Al3InAsSb3 (Pm)

Al3InAsSb3 was derived from Ga4AsSb3 (Amm2; itself made from GaSb by substitution) by replacing Ga by Al, then replacing 25% of the Al by In in an ordered pattern.

PBEsol: plane-wave DFT (our DFT code), gave the structure
PBE0: hybrid DFT (VASP), at the PBEsol geometry
PET-OMAD-S: machine-learned potential, relaxed for itself

Computing times, on virtual CPUs of a shared Intel Xeon (Granite Rapids) server
Method | k-points | One run
PBEsol (our DFT code) | 6×4×4 | 97 s on 1 CPU
PBE0 (VASP) | 3×2×2 | not given
PET-OMAD-S | n/a | under 1 s on 1 CPU
One run is the wall time to compute the 8-atom cell from scratch, at fixed geometry with those k-points, plus any analysis of its bands, orbitals and charges, which differs between methods.

The hardness isn't simulated, but is estimated as 0.151 times the shear modulus, by Teter's empirical rule. In tests on known covalent crystals, that was typically within 20% of the measured hardness, and at times 50% off. It leaves out the hardening of real samples by alloying, dopants and other defects.

The crystal is monoclinic (Pm). Its primitive cell in extended XYZ format, in Å:
8
Lattice="4.3316 0 0 0 4.3507 6.1287 0 -4.3309 6.1148" pbc="T T T"
In 0 2.09 3.001
Al 2.166 -0.009 6.117
Al 2.166 0 0.117
Al 0 -2.066 3.001
As 0 -0.074 1.468
Sb 2.166 2.189 4.707
Sb 0 0.094 7.613
Sb 2.166 -2.174 4.584

In has 1 As at 2.65 and 3 Sb at 2.76 to 2.78 Å.

Property | PBEsol | PBE0 | PET-OMAD-S
Band gap (eV) | 0.20 | 1.63 | n/a
Formation energy (eV/atom) | −0.141 | n/a | −0.144
Volume per atom (Å³) | 28.78 | n/a | 28.75
Bulk modulus (GPa) | 54 | n/a | 50
Vickers hardness estimate (GPa) | 4.2 | n/a | 4.0
Shear modulus (GPa) | 28 | n/a | 27

The PBEsol gap is so narrow that the bands may be crossed or inverted.

At 0 K, PBEsol finds no imaginary vibration at the zone centre. Its PBEsol energy of mixing from Al4AsSb3 and In4AsSb3 in the Amm2 structure is +10 meV/atom.